Hf4Si4Te3S (I4mm)

Hf4Si4Te3S was derived from HfSiSe (P4/nmm) by replacing Se by S, then replacing 75% of the S by Te in an ordered pattern.

We optimised the atoms and lattice with plane-wave PBEsol in GPAW, keeping the symmetry.

Computing times, on virtual CPUs of a shared Intel Xeon server
Method | k-points | One run
PBEsol (GPAW) | 7×7×7 | 2.7 min on 8 CPUs
One run is the wall time to compute the 12-atom cell from scratch, at fixed geometry with those k-points, plus any analysis of its bands, orbitals and charges, which differs between methods.

The formation energy's elemental references include the S8 molecule.

{"space_group": "I4mm (No. 107)", "abc_angstrom": [5.075, 5.075, 18.596], "angles": [90, 90, 90], "sites": [["Si", "8c", 0.25, 0.25, 0.2481], ["Te", "2a", 0, 0, 0.0641], ["S", "2a", 0, 0, 0.5865], ["Te", "4b", 0, 0.5, 0.4338], ["Hf", "4b", 0, 0.5, 0.1341], ["Hf", "2a", 0, 0, 0.86], ["Hf", "2a", 0, 0, 0.3612]]}

Property | PBEsol
Formation energy (eV/atom) | −0.863
Volume per atom (Å³) | 19.95

It has no band gap in PBEsol. The machine-learned potential PET-OMat-S has no result, as it relaxes the crystal to another structure.

Its PBEsol energy of mixing from HfSiS and HfSiTe in the P4/nmm structure is +36 meV/atom.